Relaxed structures: Ti2ZrMoC4

One point defect at a time was put into Ti2ZrMoC4: C vacancy (next to 3 Mo and 3 Ti); C vacancy (next to 3 Mo and 3 Zr); Mo-on-Zr antisite. The perfect cell has 32 atoms. Its lattice was held, and the atoms relaxed.

Ti2ZrMoC4 (R3m), relaxed in PBEsol:
{"group": "R3m", "cell": {"a": 3.106, "c": 30.487}, "sites": [["C", "3a", 0, 0, 0.2514], ["C", "3a", 0, 0, 0.5043], ["C", "3a", 0, 0, 0.7456], ["C", "3a", 0, 0, 0.9983], ["Mo", "3a", 0, 0, 0.372], ["Ti", "3a", 0, 0, 0.625], ["Ti", "3a", 0, 0, 0.878], ["Zr", "3a", 0, 0, 0.1255]]}

A neutral C vacancy (next to 3 Mo and 3 Ti) in Ti2ZrMoC4 (R3m), 32-atom cell, relaxed in r2SCAN:
{"group": "R3m", "cell": {"a": 6.261, "c": 30.71}, "sites": [["C", "3a", 0, 0, 0.2536], ["C", "3a", 0, 0, 0.4955], ["C", "3a", 0, 0, 0.7471], ["C", "9b", 0.0023, 0.5011, 0.4958], ["C", "9b", 0.0037, 0.5018, 0.748], ["C", "9b", 0.1667, 0.3333, 0.3353], ["C", "9b", 0.1683, 0.3365, 0.5887], ["Mo", "3a", 0, 0, 0.629], ["Mo", "9b", 0.1768, 0.3537, 0.9595], ["Ti", "3a", 0, 0, 0.1206], ["Ti", "3a", 0, 0, 0.3747], ["Ti", "9b", 0.0028, 0.5014, 0.1229], ["Ti", "9b", 0.0134, 0.5067, 0.3762], ["Zr", "3a", 0, 0, 0.8752], ["Zr", "9b", 0.1668, 0.3336, 0.2077]]}

A neutral C vacancy (next to 3 Mo and 3 Ti) in Ti2ZrMoC4 (R3m), 32-atom cell, relaxed in PBEsol:
{"group": "R3m", "cell": {"a": 6.212, "c": 30.487}, "sites": [["C", "3a", 0, 0, 0.2537], ["C", "3a", 0, 0, 0.4954], ["C", "3a", 0, 0, 0.7473], ["C", "9b", 0.0019, 0.501, 0.4956], ["C", "9b", 0.0032, 0.5016, 0.748], ["C", "9b", 0.1668, 0.3336, 0.3354], ["C", "9b", 0.1683, 0.3365, 0.5887], ["Mo", "3a", 0, 0, 0.6292], ["Mo", "9b", 0.176, 0.352, 0.9596], ["Ti", "3a", 0, 0, 0.1208], ["Ti", "3a", 0, 0, 0.3747], ["Ti", "9b", 0.0027, 0.5014, 0.1228], ["Ti", "9b", 0.0126, 0.5063, 0.3763], ["Zr", "3a", 0, 0, 0.875], ["Zr", "9b", 0.1669, 0.3338, 0.2077]]}

A neutral C vacancy (next to 3 Mo and 3 Zr) in Ti2ZrMoC4 (R3m), 32-atom cell, relaxed in r2SCAN:
{"group": "R3m", "cell": {"a": 6.261, "c": 30.71}, "sites": [["C", "3a", 0, 0, 0.2485], ["C", "3a", 0, 0, 0.5021], ["C", "3a", 0, 0, 0.998], ["C", "9b", 0.0005, 0.5003, 0.7539], ["C", "9b", 0.0032, 0.5016, 0.5005], ["C", "9b", 0.1669, 0.3339, 0.3293], ["C", "9b", 0.1672, 0.3344, 0.5821], ["Mo", "3a", 0, 0, 0.1269], ["Mo", "9b", 0.0202, 0.5101, 0.1297], ["Ti", "3a", 0, 0, 0.6224], ["Ti", "3a", 0, 0, 0.8742], ["Ti", "9b", 0.0017, 0.5008, 0.8754], ["Ti", "9b", 0.1674, 0.3349, 0.955], ["Zr", "3a", 0, 0, 0.375], ["Zr", "9b", 0.1682, 0.3365, 0.7069]]}

A neutral C vacancy (next to 3 Mo and 3 Zr) in Ti2ZrMoC4 (R3m), 32-atom cell, relaxed in PBEsol:
{"group": "R3m", "cell": {"a": 6.212, "c": 30.487}, "sites": [["C", "3a", 0, 0, 0.2484], ["C", "3a", 0, 0, 0.5022], ["C", "3a", 0, 0, 0.9978], ["C", "9b", 0.0007, 0.5004, 0.754], ["C", "9b", 0.0027, 0.5013, 0.5007], ["C", "9b", 0.1668, 0.3337, 0.329], ["C", "9b", 0.1672, 0.3345, 0.5821], ["Mo", "3a", 0, 0, 0.1269], ["Mo", "9b", 0.0186, 0.5093, 0.1298], ["Ti", "3a", 0, 0, 0.6223], ["Ti", "3a", 0, 0, 0.8744], ["Ti", "9b", 0.0019, 0.501, 0.8754], ["Ti", "9b", 0.1674, 0.3348, 0.955], ["Zr", "3a", 0, 0, 0.375], ["Zr", "9b", 0.168, 0.336, 0.7069]]}

A neutral Mo-on-Zr antisite in Ti2ZrMoC4 (R3m), 32-atom cell, relaxed in r2SCAN:
{"group": "R3m", "cell": {"a": 6.261, "c": 30.71}, "sites": [["C", "3a", 0, 0, 0.0042], ["C", "3a", 0, 0, 0.2554], ["C", "3a", 0, 0, 0.4959], ["C", "3a", 0, 0, 0.749], ["C", "9b", 0, 0.5, 0.7492], ["C", "9b", 0.0105, 0.5053, 0.4974], ["C", "9b", 0.1688, 0.3376, 0.334], ["C", "9b", 0.1725, 0.345, 0.5857], ["Mo", "3a", 0, 0, 0.631], ["Mo", "3a", 0, 0, 0.8681], ["Mo", "9b", 0.0277, 0.5138, 0.6262], ["Ti", "3a", 0, 0, 0.1238], ["Ti", "3a", 0, 0, 0.373], ["Ti", "9b", 0.0032, 0.5016, 0.122], ["Ti", "9b", 0.1684, 0.3369, 0.7089], ["Zr", "9b", 0.1671, 0.3343, 0.2097]]}

A neutral Mo-on-Zr antisite in Ti2ZrMoC4 (R3m), 32-atom cell, relaxed in PBEsol:
{"group": "R3m", "cell": {"a": 6.212, "c": 30.487}, "sites": [["C", "3a", 0, 0, 0.0038], ["C", "3a", 0, 0, 0.2555], ["C", "3a", 0, 0, 0.4959], ["C", "3a", 0, 0, 0.749], ["C", "9b", 0.0099, 0.5049, 0.4971], ["C", "9b", 0.1667, 0.3334, 0.0824], ["C", "9b", 0.1681, 0.3363, 0.3341], ["C", "9b", 0.1725, 0.3451, 0.5859], ["Mo", "3a", 0, 0, 0.6293], ["Mo", "3a", 0, 0, 0.8693], ["Mo", "9b", 0.0199, 0.5099, 0.6269], ["Ti", "3a", 0, 0, 0.1237], ["Ti", "3a", 0, 0, 0.3739], ["Ti", "9b", 0.0018, 0.5009, 0.1222], ["Ti", "9b", 0.168, 0.336, 0.7087], ["Zr", "9b", 0.167, 0.334, 0.2092]]}
